Magnetic moments of Ag2MnO2F (P-3m1)

The starting structure is that of Li2VO2F (P-3m1), with V replaced by Mn, and Li replaced by Ag.

Method
VASP relaxed the atoms and the lattice in PBE+U, with PBE PAW potentials (O, F, Mn_pv, Ag), a 520 eV cutoff, Gaussian smearing of 0.05 eV, U = 3.9 eV on Mn d and 9×9×1 k-points along the computed cell's own vectors. r2SCAN was run once at that geometry, with no U, from the same starting spins. The spins are collinear and spin–orbit coupling is left out, so no moment has an orbital part. An atom's moment is the part within a sphere round it, so the atoms' moments needn't add up to the cell's. In a test, such moments on V to Ni lay typically 0.2 to 0.4 μB from measured ordered moments. In a test, a search of spin orders like the one below ended with antiparallel spins for three in four known antiferromagnets, and with parallel ones for seven in eight ferromagnets.

Computing times, on virtual CPUs of a shared server
Method | k-points | Work | Runs | Total CPU time
PBE+U (VASP) | 9×9×1 | 1 cell of 12 atoms, relaxed | 8 | 6.2 h
r2SCAN (VASP) | 9×9×1 | 1 cell of 12 atoms, fixed geometry | 1 | 34 min
A total includes any relaxation, mostly from another method's geometry, and further runs for band edges, spin states, other properties or references, whose cells and meshes can differ.

A machine-learned potential finds that the relaxed structure, once disturbed, distorts and gains about 96 meV per atom or more. The atoms moved far, or the cell changed much in shape, as it relaxed. So its bonds may not be those of the starting structure. In a metal, r2SCAN tends to overstate moments. The PBE+U formation energy is against the pure elements, each relaxed by the same method but with no U on Mn. It includes the fitted corrections of Wang et al. (2021) that the Materials Project uses: −0.687 eV for each O, −0.462 eV for each F and −1.668 eV for each Mn. In a test on known compounds, such values lay typically 0.05 eV per atom from measured enthalpies, and over 0.18 in one case of ten. It doesn't show whether the crystal is stable against other compounds.

Structure
The crystal is trigonal (P-3m1). Its 12-atom cell in POSCAR format:
Ag2MnO2F
1.0
3.1046 0 0
-1.5523 2.6887 0
0 0 18.5442
O F Mn Ag
4 2 2 4
Direct
0.6667 0.3333 0.0987
0 0 0.2116
0 0 0.7884
0.3333 0.6667 0.9013
0.6667 0.3333 0.5946
0.3333 0.6667 0.4054
0.6667 0.3333 0.8439
0.3333 0.6667 0.1561
0.6667 0.3333 0.3129
0 0 0
0 0 0.5
0.3333 0.6667 0.6871

Spin moments in μB, in the same order of atoms:
PBE+U: −0.14 −0.14 −0.14 −0.14 0.00 0.00 4.11 4.11 −0.01 −0.02 0.00 −0.01
r2SCAN: −0.05 −0.04 −0.04 −0.05 0.00 0.00 3.87 3.87 0.01 0.01 0.01 0.01

Results
Property | Method and value
Net spin moment of the 12-atom cell | PBE+U gives 7.91 μB, r2SCAN gives 7.94 μB
Formation energy | PBE+U gives −1.246 eV/atom
Volume | PBE+U gives 12.90 Å³ per atom

In PBE+U the state given has parallel spins, and no gap or one of under 0.1 eV. Its spins started with sizes of 5 μB on Mn. The crystal was first relaxed from a start with parallel spins, and two other patterns of signs were then tried at that geometry. The first state is the one given. The nearest other had antiparallel spins that cancel, and lay within 1 meV per atom of Mn of it, above or below. So small a difference leaves the true order open. The relaxation kept the symmetry of the atoms and their starting spins. Any distortions of under 0.02 Å were then averaged out.